Relaxed structures: CsAu3O2

Biaxial strain was applied to CsAu3O2 in the (10-10) plane. Positive strain is tensile. The atoms and the rest of the lattice relaxed, so that the only stress is the imposed one.

CsAu3O2 (P-3m1), relaxed in vdW-DF-cx (SIESTA) (doubtful: it relaxed to a cell whose proportions differ from the given one's by over 8%):
{"group": "P-3m1", "cell": {"a": 5.918, "c": 4.378}, "sites": [["Au", "3e", 0, 0.5, 0], ["Cs", "1b", 0, 0, 0.5], ["O", "2d", "1/3", "2/3", 0.2653]]}

CsAu3O2 (P-3m1), -0.75% biaxial strain in the (10-10) plane, relaxed in PBE (VASP):
{"group": "C2/m", "cell": {"a": 10.769, "b": 6.13, "c": 5.213, "beta": 90.65}, "sites": [["Au", "2b", 0, 0.5, 0], ["Au", "4e", 0.25, 0.25, 0], ["Cs", "2c", 0, 0, 0.5], ["O", "4i", 0.1643, 0.5, 0.8088]]}

CsAu3O2 (P-3m1), -0.75% biaxial strain in the (10-10) plane, relaxed in vdW-DF-cx (SIESTA) (doubtful: it relaxed to a cell whose proportions differ from the given one's by over 8%):
{"group": "C2/m", "cell": {"a": 10.314, "b": 5.875, "c": 4.344, "beta": 90.18}, "sites": [["Au", "2b", 0, 0.5, 0], ["Au", "4e", 0.25, 0.25, 0], ["Cs", "2c", 0, 0, 0.5], ["O", "4i", 0.165, 0.5, 0.7324]]}

CsAu3O2 (P-3m1), -1.5% biaxial strain in the (10-10) plane, relaxed in PBE (VASP):
{"group": "C2/m", "cell": {"a": 10.865, "b": 6.084, "c": 5.175, "beta": 91.8}, "sites": [["Au", "2b", 0, 0.5, 0], ["Au", "4e", 0.25, 0.25, 0], ["Cs", "2c", 0, 0, 0.5], ["O", "4i", 0.161, 0.5, 0.808]]}

CsAu3O2 (P-3m1), -1.5% biaxial strain in the (10-10) plane, relaxed in vdW-DF-cx (SIESTA) (doubtful: it relaxed to a cell whose proportions differ from the given one's by over 8%):
{"group": "C2/m", "cell": {"a": 10.385, "b": 5.83, "c": 4.311, "beta": 90.44}, "sites": [["Au", "2b", 0, 0.5, 0], ["Au", "4e", 0.25, 0.25, 0], ["Cs", "2c", 0, 0, 0.5], ["O", "4i", 0.1631, 0.5, 0.7302]]}

CsAu3O2 (P-3m1), -2.25% biaxial strain in the (10-10) plane, relaxed in PBE (VASP):
{"group": "C2/m", "cell": {"a": 10.946, "b": 6.038, "c": 5.136, "beta": 92.45}, "sites": [["Au", "2b", 0, 0.5, 0], ["Au", "4e", 0.25, 0.25, 0], ["Cs", "2c", 0, 0, 0.5], ["O", "4i", 0.1586, 0.5, 0.8066]]}

CsAu3O2 (P-3m1), -2.25% biaxial strain in the (10-10) plane, relaxed in vdW-DF-cx (SIESTA) (doubtful: it relaxed to a cell whose proportions differ from the given one's by over 8%):
{"group": "C2/m", "cell": {"a": 10.46, "b": 5.786, "c": 4.277, "beta": 90.66}, "sites": [["Au", "2b", 0, 0.5, 0], ["Au", "4e", 0.25, 0.25, 0], ["Cs", "2c", 0, 0, 0.5], ["O", "4i", 0.1613, 0.5, 0.7282]]}

CsAu3O2 (P-3m1), -2.25% biaxial strain in the (10-10) plane, other dimensions held, relaxed in PBE (VASP):
{"group": "C2/m", "cell": {"a": 10.698, "b": 6.038, "c": 5.134, "beta": 90.0}, "sites": [["Au", "2b", 0, 0.5, 0], ["Au", "4e", 0.25, 0.25, 0], ["Cs", "2c", 0, 0, 0.5], ["O", "4i", 0.1645, 0.5, 0.7985]]}

CsAu3O2 (P-3m1), -2.25% biaxial strain in the (10-10) plane, other dimensions held, relaxed in vdW-DF-cx (SIESTA) (doubtful: it relaxed to a cell whose proportions differ from the given one's by over 8%):
{"group": "C2/m", "cell": {"a": 10.252, "b": 5.786, "c": 4.278, "beta": 90.0}, "sites": [["Au", "2b", 0, 0.5, 0], ["Au", "4e", 0.25, 0.25, 0], ["Cs", "2c", 0, 0, 0.5], ["O", "4i", 0.1644, 0.5, 0.7208]]}
